Relaxed structures: In4Te2SeS

The Se and Te atoms of In4Te2SeS were arranged in different patterns on the sites that they share. All patterns used one cell of 16 atoms with 6 of these sites, and the atoms and the lattice relaxed.

In4Te2SeS (P3m1), P3m1 order with 25% unlike pairs, relaxed in PBE+D3(BJ) (GPAW):
{"group": "P3m1", "cell": {"a": 4.132, "c": 16.896}, "sites": [["In", "1a", 0, 0, 0.1703], ["In", "1a", 0, 0, 0.334], ["In", "1c", "2/3", "1/3", 0.6622], ["In", "1c", "2/3", "1/3", 0.8278], ["S", "1a", 0, 0, 0.6015], ["Se", "1a", 0, 0, 0.9004], ["Te", "1c", "2/3", "1/3", 0.0821], ["Te", "1c", "2/3", "1/3", 0.4218]]}

In4Te2SeS (P3m1), P3m1 order with 12% unlike pairs, relaxed in PBE+D3(BJ) (GPAW):
{"group": "P3m1", "cell": {"a": 4.132, "c": 33.729}, "sites": [["In", "1a", 0, 0, 0.3305], ["In", "1a", 0, 0, 0.4125], ["In", "1a", 0, 0, 0.8291], ["In", "1a", 0, 0, 0.9115], ["In", "1c", "2/3", "1/3", 0.0832], ["In", "1c", "2/3", "1/3", 0.1661], ["In", "1c", "2/3", "1/3", 0.5951], ["In", "1c", "2/3", "1/3", 0.6777], ["S", "1a", 0, 0, 0.1965], ["S", "1a", 0, 0, 0.7079], ["Se", "1a", 0, 0, 0.0468], ["Se", "1c", "2/3", "1/3", 0.793], ["Te", "1a", 0, 0, 0.5509], ["Te", "1c", "2/3", "1/3", 0.2865], ["Te", "1c", "2/3", "1/3", 0.4569], ["Te", "1c", "2/3", "1/3", 0.9557]]}

In4Te2SeS (P3m1), P3m1 order with 0% unlike pairs, relaxed in PBE+D3(BJ) (GPAW):
{"group": "P3m1", "cell": {"a": 4.132, "c": 16.83}, "sites": [["In", "1a", 0, 0, 0.1816], ["In", "1a", 0, 0, 0.3468], ["In", "1c", "2/3", "1/3", 0.6501], ["In", "1c", "2/3", "1/3", 0.8156], ["S", "1a", 0, 0, 0.5896], ["Se", "1c", "2/3", "1/3", 0.4191], ["Te", "1a", 0, 0, 0.9043], ["Te", "1c", "2/3", "1/3", 0.0928]]}
